Relaxed structures: Mn5Fe3

In Mn5Fe3, every Mn atom was replaced by Ti, Cr, Co or Re. Each began in the structure of Mn5Fe3, and the atoms and the lattice relaxed within its symmetry.

Mn5Fe3 (Cmmm), spin-polarized, relaxed in r2SCAN (our DFT code) (doubtful):
{"group": "Cmmm", "cell": {"a": 7.637, "b": 7.73, "c": 3.789}, "sites": [["Fe", "2b", 0, 0.5, 0], ["Fe", "4h", 0.244, 0.5, 0.5], ["Mn", "2a", 0, 0, 0], ["Mn", "4e", 0.25, 0.25, 0], ["Mn", "4j", 0, 0.2544, 0.5]]}

Ti5Fe3 (Cmmm), relaxed in LDA (our DFT code):
{"group": "Cmmm", "cell": {"a": 5.922, "b": 8.241, "c": 4.195}, "sites": [["Fe", "2b", 0, 0.5, 0], ["Fe", "4j", 0, 0.2463, 0.5], ["Ti", "2a", 0, 0, 0], ["Ti", "4e", 0.25, 0.25, 0], ["Ti", "4h", 0.2368, 0.5, 0.5]]}

Ti5Fe3 (Cmmm), relaxed in r2SCAN (our DFT code):
{"group": "Cmmm", "cell": {"a": 6.074, "b": 8.45, "c": 4.243}, "sites": [["Fe", "2b", 0, 0.5, 0], ["Fe", "4j", 0, 0.2466, 0.5], ["Ti", "2a", 0, 0, 0], ["Ti", "4e", 0.25, 0.25, 0], ["Ti", "4h", 0.2337, 0.5, 0.5]]}

Cr5Fe3 (Cmmm), spin-polarized, relaxed in LDA (our DFT code) (doubtful):
{"group": "Cmmm", "cell": {"a": 5.77, "b": 7.582, "c": 3.812}, "sites": [["Cr", "2a", 0, 0, 0], ["Cr", "4e", 0.25, 0.25, 0], ["Cr", "4j", 0, 0.2853, 0.5], ["Fe", "2b", 0, 0.5, 0], ["Fe", "4h", 0.2183, 0, 0.5]]}

Co5Fe3 (Cmmm), spin-polarized, relaxed in LDA (our DFT code):
{"group": "Cmmm", "cell": {"a": 5.669, "b": 7.675, "c": 3.839}, "sites": [["Co", "2a", 0, 0, 0], ["Co", "4e", 0.25, 0.25, 0], ["Co", "4h", 0.2359, 0.5, 0.5], ["Fe", "2b", 0, 0.5, 0], ["Fe", "4j", 0, 0.2378, 0.5]]}

Re5Fe3 (Cmmm), relaxed in LDA (our DFT code):
{"group": "Cmmm", "cell": {"a": 7.348, "b": 7.465, "c": 3.694}, "sites": [["Fe", "2b", 0, 0.5, 0], ["Fe", "4j", 0, 0.2564, 0.5], ["Re", "2a", 0, 0, 0], ["Re", "4e", 0.25, 0.25, 0], ["Re", "4h", 0.2343, 0.5, 0.5]]}

Re5Fe3 (Cmmm), relaxed in r2SCAN (our DFT code):
{"group": "Cmmm", "cell": {"a": 7.408, "b": 7.538, "c": 3.731}, "sites": [["Fe", "2b", 0, 0.5, 0], ["Fe", "4j", 0, 0.2567, 0.5], ["Re", "2a", 0, 0, 0], ["Re", "4e", 0.25, 0.25, 0], ["Re", "4h", 0.234, 0.5, 0.5]]}

Re5Fe3 (Cmmm), held on the lattice of Mn5Fe3, relaxed in PBEsol (VASP) (doubtful):
{"group": "Cmmm", "cell": {"a": 6.873, "b": 6.877, "c": 3.435}, "sites": [["Fe", "2b", 0, 0.5, 0], ["Fe", "4h", 0.2478, 0.5, 0.5], ["Re", "2a", 0, 0, 0], ["Re", "4e", 0.25, 0.25, 0], ["Re", "4j", 0, 0.2665, 0.5]]}

Re5Fe3 (Cmmm), held on the lattice of Mn5Fe3, relaxed in LDA (our DFT code):
{"group": "Cmmm", "cell": {"a": 6.817, "b": 6.831, "c": 3.414}, "sites": [["Fe", "2b", 0, 0.5, 0], ["Fe", "4h", 0.2479, 0.5, 0.5], ["Re", "2a", 0, 0, 0], ["Re", "4e", 0.25, 0.25, 0], ["Re", "4j", 0, 0.2663, 0.5]]}

Re5Fe3 (Cmmm), held on the lattice of Mn5Fe3, relaxed in r2SCAN (our DFT code) (doubtful: it relaxed to a cell whose proportions differ from the given one's by over 8%):
{"group": "Cmmm", "cell": {"a": 7.508, "b": 7.814, "c": 3.452}, "sites": [["Fe", "2b", 0, 0.5, 0], ["Fe", "4h", 0.2418, 0.5, 0.5], ["Re", "2a", 0, 0, 0], ["Re", "4e", 0.25, 0.25, 0], ["Re", "4j", 0, 0.2685, 0.5]]}
